Relaxed structures: Zn2InAl3O8

One point defect at a time was put into Zn2InAl3O8: O vacancy (site 2 of 8); Al vacancy (site 2 of 3); Zn interstitial. The perfect cell has 28 atoms. Its lattice was held, and the atoms relaxed.

A neutral O vacancy (site 2 of 8) in Zn2InAl3O8 (Cm), 28-atom cell, relaxed in PBE:
27
Lattice="0 0 6.3575 5.5428 0 3.1787 -0.9803 8.5677 -1.5894" pbc="T T T"
O 0.013 3.638 0.037
Al 0.065 5.557 0.033
O 0.161 7.454 -0.003
O 2.834 3.478 1.595
Al 2.859 5.276 1.591
In 4.045 8.055 1.589
O 0.062 3.609 3.148
Al 0.078 5.549 3.145
O 1.928 5.539 3.1
O 2.033 0.825 3.181
Zn 1.894 2.809 3.204
O 0.158 7.449 3.179
O 4.329 0.928 4.842
Zn 4.587 2.871 4.774
O 2.762 3.673 4.762
Al 2.749 5.583 4.767
O 4.597 5.642 4.773
O 2.496 7.472 4.771
In 4.548 8.421 4.762
Al 2.626 0.029 4.95
Zn 1.847 2.889 6.334
O 1.858 0.959 6.352
O 1.921 5.527 6.436
Al 2.63 0.043 7.761
O 4.36 0.908 7.875
O 4.686 5.493 7.94
Zn 4.711 2.832 7.951

A neutral Al vacancy (site 2 of 3) in Zn2InAl3O8 (Cm), 28-atom cell, spin-polarized, relaxed in PBE:
27
Lattice="0 0 6.3575 5.5428 0 3.1787 -0.9803 8.5677 -1.5894" pbc="T T T"
O -0.025 3.596 -0.021
Al -0.05 5.588 0.025
O 0.155 7.534 0.087
O 2.808 3.608 1.515
Al 2.669 5.542 1.609
O 2.43 7.433 1.633
O 2.151 1.058 3.099
O 0.168 7.73 3.069
In 0.068 0.246 3.156
O 0.024 2.685 3.195
Zn 1.885 3.094 3.166
O 1.832 5.258 3.199
Al 1.843 8.491 3.19
O 4.452 0.864 4.64
Zn 4.592 2.913 4.747
O 4.487 5.5 4.701
O 2.565 7.451 4.72
O 2.784 3.585 4.833
Al 2.685 5.584 4.774
Al 1.789 8.487 6.337
O 2.063 0.918 6.368
Zn 1.802 2.832 6.363
O 1.78 5.483 6.359
In 4.527 8.116 7.922
O 4.41 0.813 8.032
Zn 4.567 2.823 8
O 4.438 5.776 8.126

A neutral Zn interstitial in Zn2InAl3O8 (Cm), 28-atom cell, relaxed in PBE:
29
Lattice="0 0 6.3575 5.5428 0 3.1787 -0.9803 8.5677 -1.5894" pbc="T T T"
O -0.152 3.714 -0.13
Al -0.05 5.549 -0.028
O 0.175 7.432 0.006
O 2.453 7.404 1.524
Zn 1.289 1.662 1.55
O 2.741 3.644 1.613
Al 2.677 5.526 1.595
In 4.5 8.334 1.584
Al 1.72 8.46 3.134
O 1.81 5.45 3.208
Al -0.04 5.552 3.205
O 0.131 7.428 3.173
Zn 1.76 3.094 3.35
O -0.134 3.71 3.301
O 1.886 1.006 3.426
O 4.329 0.745 4.743
Zn 4.71 2.821 4.764
O 2.916 3.628 4.786
Al 2.795 5.491 4.755
O 4.631 5.616 4.763
O 2.666 7.313 4.775
In 4.551 8.433 4.765
Zn 1.761 3.18 6.24
Al 1.91 8.156 6.213
O 1.805 5.431 6.322
O 2.108 0.735 6.356
Zn 4.484 2.774 7.942
O 4.381 0.805 7.959
O 4.5 5.766 7.951
